Relaxed structures: CdTe

One point defect at a time was put into CdTe: Te vacancy; Cd-on-Te antisite. The perfect cell has 36 atoms. Its lattice was held, and the atoms relaxed.

CdTe (P3m1), relaxed in PBE (VASP):
{"group": "P3m1", "cell": {"a": 4.676, "c": 7.665}, "sites": [["Cd", "1b", "1/3", "2/3", 0.4997], ["Cd", "1c", "2/3", "1/3", 0.9998], ["Te", "1b", "1/3", "2/3", 0.1252], ["Te", "1c", "2/3", "1/3", 0.6252]]}

A neutral Te vacancy in CdTe (P3m1), 36-atom cell, relaxed in PBE (VASP):
{"group": "R3m", "cell": {"a": 14.027, "c": 22.996}, "sites": [["Cd", "3a", 0, 0, 0.2303], ["Cd", "3a", 0, 0, 0.5563], ["Cd", "3a", 0, 0, 0.8533], ["Cd", "9b", 0.1613, 0.0807, 0.0551], ["Cd", "9b", 0.219, 0.4381, 0.3857], ["Cd", "9b", 0.2198, 0.4397, 0.0563], ["Cd", "18c", 0.0055, 0.3377, 0.8918], ["Te", "3a", 0, 0, 0.3537], ["Te", "3a", 0, 0, 0.682], ["Te", "9b", 0.2159, 0.1079, 0.1798], ["Te", "9b", 0.2183, 0.4366, 0.5119], ["Te", "9b", 0.2215, 0.4429, 0.1827], ["Te", "18c", 0.0156, 0.3457, 0.6826]]}

A neutral Cd-on-Te antisite in CdTe (P3m1), 36-atom cell, spin-polarized, relaxed in PBE (VASP):
{"group": "R3m", "cell": {"a": 14.027, "c": 22.996}, "sites": [["Cd", "3a", 0, 0, 0.0097], ["Cd", "3a", 0, 0, 0.2237], ["Cd", "3a", 0, 0, 0.5572], ["Cd", "3a", 0, 0, 0.8814], ["Cd", "9b", 0.2209, 0.4418, 0.723], ["Cd", "9b", 0.2216, 0.4432, 0.3885], ["Cd", "9b", 0.2217, 0.1108, 0.3899], ["Cd", "18c", 0.0004, 0.3344, 0.8891], ["Te", "3a", 0, 0, 0.348], ["Te", "3a", 0, 0, 0.6818], ["Te", "9b", 0.2209, 0.4419, 0.5134], ["Te", "9b", 0.2212, 0.1106, 0.1808], ["Te", "9b", 0.2215, 0.1108, 0.5145], ["Te", "18c", 0.0005, 0.3349, 0.6805]]}
